Relaxed structures: CoNi3Cu4

One point defect at a time was put into CoNi3Cu4: Co vacancy; Cu vacancy (site 3 of 3). The perfect cell has 32 atoms. Its lattice was held, and the atoms relaxed.

A neutral Co vacancy in CoNi3Cu4 (Cmm2), 32-atom cell, spin-polarized, relaxed in r2SCAN:
{"group": "Fmm2", "cell": {"a": 10.071, "b": 13.995, "c": 10.023}, "sites": [["Co", "4a", 0, 0, 0.8691], ["Co", "8b", 0.25, 0.25, 0.3673], ["Cu", "4a", 0, 0, 0.1358], ["Cu", "4a", 0, 0, 0.6202], ["Cu", "8b", 0.25, 0.25, 0.1206], ["Cu", "8c", 0, 0.2488, 0.8777], ["Cu", "8d", 0.2431, 0, 0.3753], ["Cu", "16e", 0.1236, 0.1242, 0.4995], ["Cu", "16e", 0.1254, 0.1227, 0.0017], ["Ni", "8c", 0, 0.2497, 0.1299], ["Ni", "8d", 0.25, 0, 0.1303], ["Ni", "16e", 0.1245, 0.1272, 0.2506], ["Ni", "16e", 0.1256, 0.124, 0.7499]]}

A neutral Co vacancy in CoNi3Cu4 (Cmm2), 32-atom cell, spin-polarized, relaxed in PBEsol:
{"group": "Fmm2", "cell": {"a": 9.936, "b": 13.98, "c": 9.974}, "sites": [["Co", "4a", 0, 0, 0.6319], ["Co", "8b", 0.25, 0.25, 0.1337], ["Cu", "4a", 0, 0, 0.3675], ["Cu", "4a", 0, 0, 0.8773], ["Cu", "8b", 0.25, 0.25, 0.3792], ["Cu", "8c", 0, 0.2498, 0.6226], ["Cu", "8d", 0.245, 0, 0.1249], ["Cu", "16e", 0.1238, 0.1239, 0.0005], ["Cu", "16e", 0.1253, 0.1236, 0.4987], ["Ni", "8c", 0, 0.2496, 0.8708], ["Ni", "8d", 0.2495, 0, 0.3707], ["Ni", "16e", 0.1251, 0.1265, 0.2489], ["Ni", "16e", 0.1256, 0.1244, 0.7482]]}

A neutral Co vacancy in CoNi3Cu4 (Cmm2), 32-atom cell, spin-polarized, relaxed in r2SCAN+rVV10:
{"group": "Fmm2", "cell": {"a": 9.99, "b": 13.957, "c": 10.014}, "sites": [["Co", "4a", 0, 0, 0.6308], ["Co", "8b", 0.25, 0.25, 0.1326], ["Cu", "4a", 0, 0, 0.3644], ["Cu", "4a", 0, 0, 0.8798], ["Cu", "8b", 0.25, 0.25, 0.3794], ["Cu", "8c", 0, 0.2487, 0.6223], ["Cu", "8d", 0.2426, 0, 0.1248], ["Cu", "16e", 0.1235, 0.1241, 0.0006], ["Cu", "16e", 0.1255, 0.1228, 0.4983], ["Ni", "8c", 0, 0.2498, 0.3702], ["Ni", "8d", 0.2499, 0, 0.3698], ["Ni", "16e", 0.1243, 0.127, 0.2493], ["Ni", "16e", 0.1256, 0.124, 0.7501]]}

A neutral Cu vacancy (site 3 of 3) in CoNi3Cu4 (Cmm2), 32-atom cell, spin-polarized, relaxed in r2SCAN:
{"group": "Fmm2", "cell": {"a": 10.071, "b": 13.995, "c": 10.023}, "sites": [["Co", "8c", 0, 0.2497, 0.6167], ["Co", "8d", 0.2441, 0, 0.1169], ["Cu", "4a", 0, 0, 0.6279], ["Cu", "8b", 0.25, 0.25, 0.1273], ["Cu", "8c", 0, 0.2492, 0.3714], ["Cu", "8d", 0.2493, 0, 0.3722], ["Cu", "16e", 0.1228, 0.123, 0.2491], ["Cu", "16e", 0.1255, 0.1243, 0.7517], ["Ni", "4a", 0, 0, 0.3789], ["Ni", "4a", 0, 0, 0.8872], ["Ni", "8b", 0.25, 0.25, 0.3794], ["Ni", "16e", 0.1233, 0.1242, 0.0016], ["Ni", "16e", 0.126, 0.1242, 0.5004]]}

A neutral Cu vacancy (site 3 of 3) in CoNi3Cu4 (Cmm2), 32-atom cell, spin-polarized, relaxed in PBEsol:
{"group": "Fmm2", "cell": {"a": 9.936, "b": 13.98, "c": 9.974}, "sites": [["Co", "8c", 0, 0.2497, 0.8838], ["Co", "8d", 0.2461, 0, 0.8845], ["Cu", "4a", 0, 0, 0.3721], ["Cu", "8b", 0.25, 0.25, 0.3728], ["Cu", "8c", 0, 0.2494, 0.6287], ["Cu", "8d", 0.25, 0, 0.1283], ["Cu", "16e", 0.1226, 0.1223, 0.7518], ["Cu", "16e", 0.1255, 0.1247, 0.2488], ["Ni", "4a", 0, 0, 0.1144], ["Ni", "4a", 0, 0, 0.6214], ["Ni", "8b", 0.25, 0.25, 0.1205], ["Ni", "16e", 0.1229, 0.1232, 0.9963], ["Ni", "16e", 0.1255, 0.1246, 0.4986]]}

A neutral Cu vacancy (site 3 of 3) in CoNi3Cu4 (Cmm2), 32-atom cell, spin-polarized, relaxed in r2SCAN+rVV10:
{"group": "Fmm2", "cell": {"a": 9.99, "b": 13.957, "c": 10.014}, "sites": [["Co", "8c", 0, 0.2496, 0.3831], ["Co", "8d", 0.2434, 0, 0.883], ["Cu", "4a", 0, 0, 0.3722], ["Cu", "8b", 0.25, 0.25, 0.3727], ["Cu", "8c", 0, 0.2492, 0.6286], ["Cu", "8d", 0.2494, 0, 0.6278], ["Cu", "16e", 0.1227, 0.123, 0.751], ["Cu", "16e", 0.1256, 0.1242, 0.2483], ["Ni", "4a", 0, 0, 0.1128], ["Ni", "4a", 0, 0, 0.6213], ["Ni", "8b", 0.25, 0.25, 0.1207], ["Ni", "16e", 0.1232, 0.1242, 0.9984], ["Ni", "16e", 0.126, 0.1242, 0.4995]]}
